Relaxed structures: Ba2SrAu6

Films of Ba2SrAu6 with (10-10) faces were cut to different thicknesses. Each has the bulk's composition, and bare surfaces. Indices refer to the conventional cell of the ordered crystal (P6/mmm). On the hexagonal axes of the simpler crystal in which Sr and Ba aren't told apart, (10-10) is of the type {11-20}. The in-plane lattice was held at the bulk's, and all atoms relaxed.

Ba2SrAu6 (P6/mmm), relaxed in PBEsol:
{"group": "P6/mmm", "cell": {"a": 8.227, "c": 4.055}, "sites": [["Au", "6k", 0, 0.3316, 0.5], ["Ba", "2c", "1/3", "2/3", 0], ["Sr", "1a", 0, 0, 0]]}

The (10-10) surface of Ba2SrAu6 (P6/mmm), 7.1 Å film, relaxed in r2SCAN:
9
Lattice="8.3262 0 0 0 4.119 0 0 0 17.7614" pbc="T T F"
Ba 0 0 6.629
Au 2.815 2.059 6.564
Au 5.511 2.059 6.564
Sr 4.163 0 8.881
Au 1.374 2.059 8.881
Au 6.953 2.059 8.881
Ba 0 0 11.132
Au 2.815 2.059 11.197
Au 5.511 2.059 11.197

The (10-10) surface of Ba2SrAu6 (P6/mmm), 7.1 Å film, relaxed in PBEsol:
9
Lattice="8.2273 0 0 0 4.0548 0 0 0 17.7614" pbc="T T F"
Ba 0 0 6.65
Au 2.78 2.027 6.589
Au 5.447 2.027 6.589
Sr 4.114 0 8.881
Au 1.358 2.027 8.881
Au 6.869 2.027 8.881
Ba 0 0 11.112
Au 2.78 2.027 11.173
Au 5.447 2.027 11.173

The (10-10) surface of Ba2SrAu6 (P6/mmm), 14.3 Å film, relaxed in r2SCAN:
18
Lattice="8.3262 0 0 0 4.119 0 0 0 24.9036" pbc="T T F"
Au 2.795 2.059 6.489
Au 5.532 2.059 6.489
Ba 0 0 6.622
Sr 4.163 0 8.785
Au 1.396 2.059 8.87
Au 6.93 2.059 8.87
Au 2.787 2.059 11.23
Au 5.539 2.059 11.23
Ba 0 0 11.253
Ba 4.163 0 13.65
Au 1.376 2.059 13.674
Au 6.95 2.059 13.674
Au 2.767 2.059 16.033
Au 5.559 2.059 16.033
Sr 0 0 16.118
Ba 4.163 0 18.281
Au 1.368 2.059 18.415
Au 6.958 2.059 18.415

The (10-10) surface of Ba2SrAu6 (P6/mmm), 14.3 Å film, relaxed in PBEsol:
18
Lattice="8.2273 0 0 0 4.0548 0 0 0 24.9036" pbc="T T F"
Au 2.763 2.027 6.558
Au 5.464 2.027 6.558
Ba 0 0 6.688
Sr 4.114 0 8.825
Au 1.378 2.027 8.906
Au 6.849 2.027 8.906
Au 2.751 2.027 11.247
Au 5.477 2.027 11.247
Ba 0 0 11.264
Ba 4.114 0 13.64
Au 1.363 2.027 13.656
Au 6.864 2.027 13.656
Au 2.735 2.027 15.998
Au 5.492 2.027 15.998
Sr 0 0 16.079
Ba 4.114 0 18.215
Au 1.35 2.027 18.345
Au 6.877 2.027 18.345

The (10-10) surface of Ba2SrAu6 (P6/mmm), 21.4 Å film, relaxed in r2SCAN:
27
Lattice="8.3262 0 0 0 4.119 0 0 0 32.0457" pbc="T T F"
Au 2.793 2.059 6.453
Au 5.533 2.059 6.453
Ba 0 0 6.584
Sr 4.163 0 8.741
Au 1.396 2.059 8.838
Au 6.93 2.059 8.838
Ba 0 0 11.218
Au 2.79 2.059 11.193
Au 5.536 2.059 11.193
Ba 4.163 0 13.628
Au 1.381 2.059 13.629
Au 6.945 2.059 13.629
Sr 0 0 16.023
Au 2.755 2.059 16.023
Au 5.571 2.059 16.023
Ba 4.163 0 18.418
Au 1.381 2.059 18.417
Au 6.945 2.059 18.417
Ba 0 0 20.828
Au 2.79 2.059 20.853
Au 5.536 2.059 20.853
Au 1.396 2.059 23.208
Au 6.93 2.059 23.208
Sr 4.163 0 23.305
Ba 0 0 25.462
Au 2.793 2.059 25.593
Au 5.533 2.059 25.593

The (10-10) surface of Ba2SrAu6 (P6/mmm), 21.4 Å film, relaxed in PBEsol:
27
Lattice="8.2273 0 0 0 4.0548 0 0 0 32.0457" pbc="T T F"
Au 2.764 2.027 6.569
Au 5.464 2.027 6.569
Ba 0 0 6.692
Sr 4.114 0 8.826
Au 1.377 2.027 8.916
Au 6.85 2.027 8.916
Ba 0 0 11.273
Au 2.755 2.027 11.253
Au 5.472 2.027 11.253
Ba 4.114 0 13.655
Au 1.366 2.027 13.656
Au 6.861 2.027 13.656
Sr 0 0 16.023
Au 2.729 2.027 16.023
Au 5.499 2.027 16.023
Ba 4.114 0 18.39
Au 1.366 2.027 18.389
Au 6.861 2.027 18.389
Ba 0 0 20.772
Au 2.755 2.027 20.793
Au 5.472 2.027 20.793
Au 1.377 2.027 23.129
Au 6.85 2.027 23.129
Sr 4.114 0 23.22
Ba 0 0 25.354
Au 2.764 2.027 25.477
Au 5.464 2.027 25.477
